Relaxed structures: InGaS3

In InGaS3, every S atom was replaced by O, Se or Te. Each began in the structure of InGaS3, and the atoms and the lattice relaxed within its symmetry.

InGaTe3 (P63/mmc), unstable to distortion according to a learned potential, relaxed in PBE (VASP):
{"group": "P6_3/mmc", "cell": {"a": 4.618, "c": 18.0}, "sites": [["Ga", "2c", "1/3", "2/3", 0.25], ["In", "2a", 0, 0, 0], ["Te", "2b", 0, 0, 0.25], ["Te", "4f", "1/3", "2/3", 0.0869]]}

InGaSe3 (P63/mmc), held on the lattice of InGaS3, relaxed in PBE (VASP):
{"group": "P6_3/mmc", "cell": {"a": 4.017, "c": 15.618}, "sites": [["Ga", "2c", "1/3", "2/3", 0.25], ["In", "2a", 0, 0, 0], ["Se", "2b", 0, 0, 0.25], ["Se", "4f", "1/3", "2/3", 0.0889]]}
